Relaxed structures: LiH

In strained LiH, one Li atom in 27 was replaced by Mg, Mn or Zn. All runs used one cell of 54 atoms, in which the atoms and the lattice normal to the strained plane relaxed.

Mg substituting for Li in LiH (R-3m), under -2.4% of biaxial strain in the (111) plane, 1 in 27, relaxed in PBEsol (GPAW) (doubtful):
{"group": "R-3m", "cell": {"a": 8.242, "c": 21.016}, "sites": [["H", "3b", 0, 0, 0.5], ["H", "6c", 0, 0, 0.1654], ["H", "18g", 0, 0.3339, 0.5], ["H", "18h", 0.1088, 0.5544, 0.2783], ["H", "18h", 0.1102, 0.2204, 0.9454], ["H", "18h", 0.1108, 0.2216, 0.2773], ["Li", "6c", 0, 0, 0.3328], ["Li", "18f", 0, 0.3402, 0], ["Li", "18h", 0.1063, 0.5532, 0.7798], ["Li", "18h", 0.1101, 0.2202, 0.7786], ["Li", "18h", 0.1107, 0.2213, 0.4444], ["Mg", "3a", 0, 0, 0]]}

Mn substituting for Li in LiH (R-3m), under -2.4% of biaxial strain in the (111) plane, 1 in 27, relaxed in PBEsol (GPAW) (doubtful):
{"group": "R-3m", "cell": {"a": 8.242, "c": 20.782}, "sites": [["H", "3b", 0, 0, 0.5], ["H", "6c", 0, 0, 0.1696], ["H", "18g", 0, 0.3372, 0.5], ["H", "18h", 0.0971, 0.1942, 0.9517], ["H", "18h", 0.1085, 0.217, 0.6095], ["H", "18h", 0.1111, 0.2221, 0.2781], ["Li", "6c", 0, 0, 0.335], ["Li", "18f", 0, 0.329, 0], ["Li", "18h", 0.1089, 0.2178, 0.7788], ["Li", "18h", 0.11, 0.2199, 0.1084], ["Li", "18h", 0.1102, 0.2205, 0.4445], ["Mn", "3a", 0, 0, 0]]}

Zn substituting for Li in LiH (R-3m), under -2.4% of biaxial strain in the (111) plane, 1 in 27, relaxed in PBEsol (GPAW) (doubtful):
{"group": "R-3m", "cell": {"a": 8.242, "c": 20.885}, "sites": [["H", "3b", 0, 0, 0.5], ["H", "6c", 0, 0, 0.1644], ["H", "18g", 0, 0.3346, 0.5], ["H", "18h", 0.1052, 0.2104, 0.948], ["H", "18h", 0.1089, 0.5545, 0.2784], ["H", "18h", 0.1107, 0.2215, 0.2769], ["Li", "6c", 0, 0, 0.3326], ["Li", "18f", 0, 0.3361, 0], ["Li", "18h", 0.1085, 0.5543, 0.7781], ["Li", "18h", 0.1098, 0.2195, 0.7793], ["Li", "18h", 0.111, 0.5555, 0.1111], ["Zn", "3a", 0, 0, 0]]}
